Relaxed structures: SiS2

The crystal structure of SiS2 was changed from Ibam to P21/c, I-42d or octahedral (1T). The composition was held, and the atoms and the lattice relaxed within each structure's symmetry.

SiS2 (P-3m1), relaxed in PBE+D3(BJ) (VASP):
{"group": "P-3m1", "cell": {"a": 3.265, "c": 5.74}, "sites": [["S", "2d", "1/3", "2/3", 0.2304], ["Si", "1a", 0, 0, 0]]}
